Crystal record: BaSr3Cu2 (C2/m)

The starting structure is a calculated one from the Alexandria database (agm005815292).

r2SCAN: meta-GGA DFT (our DFT code), gave the structure
HSE06: hybrid DFT (our DFT code), at the r2SCAN geometry
PBEsol: plane-wave DFT (our DFT code), relaxed for itself
PET-OMat-S: machine-learned potential, relaxed for itself

Computing times, on virtual CPUs of a shared AMD EPYC server
Method | k-points | One run
r2SCAN (our DFT code) | 7×7×7 | 1.8 min on 4 CPUs
r2SCAN (VASP) | 7×7×7 | not given
PBEsol (our DFT code) | 7×7×7 | 2.6 min on 6 CPUs
HSE06 (our DFT code) | 7×7×7 | 1.7 min on 16 CPUs
PET-OMat-S | n/a | under 1 s on 1 CPU
One run is the wall time to compute the 12-atom cell from scratch, at fixed geometry with those k-points, plus any analysis of its bands, orbitals and charges, which differs between methods.

HSE06 tends to make a metal's bands too wide and its moments too large, so a GGA is often nearer to measurement. The density of states is a broadened average over interpolated bands, and can be 20% or more from the value at the Fermi level itself. The k-mesh alone can make changes of about 3% in the density of states, so its trend here is hardly resolved.

The crystal is monoclinic, C2/m (No. 12), with a = 19.388 Å, b = 4.373 Å, c = 14.175 Å, β = 126.1°. Its sites are Cu 4i (0.2389, 0, 0.0303), 4i (0.2384, 0, 0.5286); Sr 4i (0.1567, 0, 0.7621), 4i (0.4086, 0, 0.0541), 4i (0.4106, 0, 0.5497); Ba 4i (0.1577, 0, 0.2570).

Property | Method and value
Formation energy (eV/atom) | r2SCAN gives −0.028, PBEsol gives −0.025, PET-OMat-S gives −0.060
Volume per atom (Å³) | r2SCAN gives 40.48, PBEsol gives 37.44, PET-OMat-S gives 39.15
Bulk modulus (GPa) | PET-OMat-S gives 15
Density of states within 0.4 eV of E_F (states/eV per atom) | r2SCAN gives 0.87, HSE06 gives 0.74, PBEsol gives 0.89

It has no band gap in r2SCAN. It has none in HSE06 either.

At 0 K, PET-OMat-S finds no imaginary vibration in a supercell of 48 atoms.